GaScSeTe2 (R-3m)

This crystal was derived from BiSbSeTe2 (R-3m; itself made from Sb2SeTe2 by substitution) by replacing Sb by Sc, then replacing Bi by Ga.

How was it computed?
Structure relaxed by r2SCAN+rVV10 in our DFT code. Also run on that structure: LDA (VASP). Relaxed separately: rVV10 (our DFT code) and optPBE-vdW (VASP).

Computing times, on virtual CPUs of a shared AMD EPYC server
Method | k-points | One run
r2SCAN+rVV10 (our DFT code) | 10×10×10 | 2.3 min on 2 CPUs
rVV10 (our DFT code) | 10×10×10 | 1.8 min on 2 CPUs
LDA (VASP) | 10×10×10 | not given
optPBE-vdW (VASP) | 10×10×10 | not given
r2SCAN+rVV10+SOC (our DFT code) | 10×10×10 | 1.8 min on 8 CPUs
HSE06 (our DFT code) | 5×5×5 | 61 s on 6 CPUs
One run is the wall time to compute the 10-atom cell from scratch, at fixed geometry with those k-points, plus any analysis of its bands, orbitals and charges, which differs between methods.

A machine-learned potential finds that this structure, once disturbed, distorts and gains at least 88 meV per atom. optPBE-vdW is a nonlocal van der Waals functional whose exchange was fitted to molecular dimers. The density of states is a broadened average over interpolated bands, and can be 20% or more from the value at the Fermi level itself.

What does the calculation predict?
Method | Formation energy (eV/atom) | Volume per atom (Å³) | Density of states at E_F (states/eV per atom) | Highest phonon at Γ (cm⁻¹)
r2SCAN+rVV10 | −0.893 | 26.85 | 0.27 | 235
rVV10 | −0.736 | 27.78 | 0.50 | 211
LDA | n/a | n/a | 0.35 | n/a
optPBE-vdW | −0.781 | 28.05 | 0.46 | n/a

It has no band gap in r2SCAN+rVV10.

What is known of its stability?
At 0 K, r2SCAN+rVV10 finds it unstable, with imaginary vibration at the zone centre (down to 56i cm⁻¹).

Where are the atoms?
Trigonal, R-3m (No. 166, hexagonal axes), with a = 3.959 Å, c = 59.339 Å
Se 6c (0, 0, 0.2508)
Sc 6c (0, 0, 0.4441)
Te 6c (0, 0, 0.1389), 6c (0, 0, 0.3621)
Ga 6c (0, 0, 0.0519)